Computed properties of HfVNb2Si8 (Imm2)

This crystal was derived from HfTiNb2Si8 (Imm2; itself made from TiSi2 by substitution) by replacing Ti by V.

GPAW relaxed the cell in PBEsol, with GPAW's PBE PAW data sets, plane waves to 550 eV, Gaussian smearing of 0.1 eV. That geometry also served for r2SCAN (VASP). A copy was also relaxed with the machine-learned potential MACE-MPA-0.

Computing times, on virtual CPUs of a shared server
Method | k-points | One run
PBEsol (GPAW) | 8×8×8 | 5.4 min on 8 CPUs
r2SCAN (VASP) | 8×8×8 | not given
MACE-MPA-0 | n/a | under 1 s on 1 CPU
One run is the wall time to compute the 12-atom cell from scratch, at fixed geometry with those k-points, plus any analysis of its bands, orbitals and charges, which differs between methods.

The density of states is a broadened average over interpolated bands, and can be 20% or more from the value at the Fermi level itself.

data_HfVNb2Si8
_symmetry_space_group_name_H-M 'Imm2'
_symmetry_Int_Tables_number 44
_cell_length_a 3.54
_cell_length_b 7.14
_cell_length_c 13.895
_cell_angle_alpha 90
_cell_angle_beta 90
_cell_angle_gamma 90
loop_
_atom_site_label
_atom_site_fract_x
_atom_site_fract_y
_atom_site_fract_z
Si1 0 0.5 0.4406
Si2 0 0.2652 0.5614
Si3 0.5 0 0.2475
Si4 0 0.2443 0.2476
Si5 0 0 0.4449
Si6 0 0 0.7503
V1 0 0 0.1123
Nb1 0 0.2517 0.892
Hf1 0 0.5 0.1025

At 0 K, MACE-MPA-0 finds no imaginary vibration in a supercell of 24 atoms.

Method | Formation energy (eV/atom) | Volume per atom (Å³) | Bulk modulus (GPa) | Density of states within 0.4 eV of E_F (states/eV per atom)
PBEsol | −0.484 | 14.64 | n/a | 0.45
MACE-MPA-0 | −0.436 | 14.79 | 159 | n/a
r2SCAN | n/a | n/a | n/a | 0.41

It has no band gap in PBEsol, and the states at the Fermi level are mainly V d and Nb d.